Computed properties of Ta2MoRh (Fm-3m)

Ta2MoRh was modelled from Ta2MoCo (Fm-3m; itself made from Ta2MoRu by substitution) by replacing Co by Rh.

Method
We optimised the atoms and lattice with plane-wave PBE in Quantum ESPRESSO, keeping the symmetry. For comparison we relaxed it with the machine-learned potential SevenNet-l3i5.

Computing times, on virtual CPUs of a shared server
Method | k-points | One run
PBE (Quantum ESPRESSO) | 10×10×10 | 2.1 min on 1 CPU
r2SCAN (VASP) | 10×10×10 | not given
SevenNet-l3i5 | n/a | under 1 s on 1 CPU
One run is the wall time to compute the 4-atom cell from scratch, at fixed geometry with those k-points, plus any analysis of its bands, orbitals and charges, which differs between methods.

The plasma energy is the unscreened one, from the bands' slopes on the Fermi surface, which was sampled on a fine grid of its own, and not on the k-mesh. It is not the plasmon's energy, which is shifted by transitions between bands. Among metals that have been measured, Drude fits to optical data mostly come within 10% of such values for simple and noble metals. They are up to about 40% lower for transition metals and their compounds, and lower still for strongly correlated ones. Spin-orbit coupling can matter with Ta: in tests on metals with 5d elements, it lowered the plasma energy by 5% typically and 17% at most. The product ρλ of resistivity and mean free path follows from the Fermi surface alone, which was sampled on a fine grid of its own, and not on the k-mesh. It assumes one mean free path λ for all electrons, and gives neither ρ nor λ by itself. The smaller it is, the less resistivity a thin film's or wire's surfaces add. As a guide to real films it is rough: among metals that have been measured, fits to resistivity against thickness match it for some, and are larger for most, at times tenfold. Spin-orbit coupling can matter with Ta: in tests on W and Pt, it raised ρλ by 10 to 25%.

Structure
Cubic, Fm-3m (No. 225), with a = 6.412 Å
Rh 4a (0, 0, 0)
Mo 4b (0, 0, 1/2)
Ta 8c (1/4, 1/4, 1/4)

Stability
At 0 K, SevenNet-l3i5 finds no imaginary vibration in a supercell of 32 atoms.

Properties
Property | Method and value
Formation energy (eV/atom) | PBE gives −0.303, SevenNet-l3i5 gives −0.351
Volume per atom (Å³) | PBE gives 16.47, SevenNet-l3i5 gives 16.47
Drude plasma energy (mean over directions), in eV | PBE gives 5.19
Resistivity times mean free path, ρλ (mean over directions), in 10⁻¹⁶ Ω m² | PBE gives 8.4

It has no band gap in PBE, and the states at the Fermi level are mainly Ta d and Rh d.